Crystal record: HfPt2Au (P4/mmm)

HfPt2Au was derived from HfPt2Ni (P4/mmm) by replacing Ni by Au.

Our DFT code relaxed the cell in r2SCAN, with our DFT code's soft PAW datasets, plane waves to 500 eV, Gaussian smearing of 0.1 eV. A copy was also relaxed with the hybrid HSE06 (our DFT code).

Computing times, on virtual CPUs of a shared Intel Xeon server
Method | k-points | One run
r2SCAN (our DFT code) | 10×10×10 | 86 s on 1 CPU
LAK (VASP) | 10×10×10 | not given
HSE06 (our DFT code) | 8×8×8 | 92 s on 4 CPUs
One run is the wall time to compute the 4-atom cell from scratch, at fixed geometry with those k-points, plus any analysis of its bands, orbitals and charges, which differs between methods.

The plasma energy is the unscreened one, from the bands' slopes on the Fermi surface, which was sampled on a fine grid of its own, and not on the k-mesh. It is not the plasmon's energy, which is shifted by transitions between bands. Among metals that have been measured, Drude fits to optical data mostly come within 10% of such values for simple and noble metals. They are up to about 40% lower for transition metals and their compounds, and lower still for strongly correlated ones. The mean over directions is a root mean square. Spin-orbit coupling can matter with Au, Hf and Pt: in tests on metals with 5d elements, it lowered the plasma energy by 5% typically and 17% at most. The product ρλ of resistivity and mean free path follows from the Fermi surface alone, which was sampled on a fine grid of its own, and not on the k-mesh. It assumes one mean free path λ for all electrons, and gives neither ρ nor λ by itself. The smaller it is, the less resistivity a thin film's or wire's surfaces add. As a guide to real films it is rough: among metals that have been measured, fits to resistivity against thickness match it for some, and are larger for most, at times tenfold. The mean over directions is a harmonic one, and can be far from the value in any one direction: here the values in the basal plane and along c differ by a factor of up to 2.3. Spin-orbit coupling can matter with Au, Hf and Pt: in tests on W and Pt, it raised ρλ by 10 to 25%. HSE06 tends to make a metal's bands too wide and its moments too large, so a GGA is often nearer to measurement.

data_HfPt2Au
_symmetry_space_group_name_H-M 'P4/mmm'
_symmetry_Int_Tables_number 123
_cell_length_a 4.1
_cell_length_b 4.1
_cell_length_c 4.004
_cell_angle_alpha 90
_cell_angle_beta 90
_cell_angle_gamma 90
loop_
_atom_site_label
_atom_site_fract_x
_atom_site_fract_y
_atom_site_fract_z
Au1 0.5 0.5 0
Hf1 0 0 0
Pt1 0 0.5 0.5

Formation energy (eV/atom): r2SCAN gives −0.726, HSE06 gives −0.784
Volume per atom (Å³): r2SCAN gives 16.83, HSE06 gives 16.81
Drude plasma energy (mean over directions), in eV: r2SCAN gives 3.47
Resistivity times mean free path, ρλ (mean over directions), in 10⁻¹⁶ Ω m²: r2SCAN gives 13.6

It has no band gap in r2SCAN. It has none in HSE06 either.

At 0 K, r2SCAN finds no imaginary vibration at the zone centre, though PBEsol in our DFT code finds an imaginary vibration in a supercell of 144 atoms, which may only come from too few k-points.